Relaxed structures: Ti3CoPd2Ge3

In Ti3CoPd2Ge3, every Ti atom was replaced by Nb or Hf. Each began in the structure of Ti3CoPd2Ge3, and the atoms and the lattice relaxed within its symmetry.

Hf3CoPd2Ge3 (Amm2), held on the lattice of Ti3CoPd2Ge3, relaxed in PBE:
{"group": "Amm2", "cell": {"a": 3.732, "b": 11.458, "c": 6.384}, "sites": [["Co", "2b", 0.5, 0, 0.7437], ["Ge", "2a", 0, 0, 0.9704], ["Ge", "4e", 0.5, 0.1616, 0.5103], ["Hf", "2a", 0, 0, 0.4243], ["Hf", "4d", 0, 0.2103, 0.7975], ["Pd", "4e", 0.5, 0.125, 0.123]]}
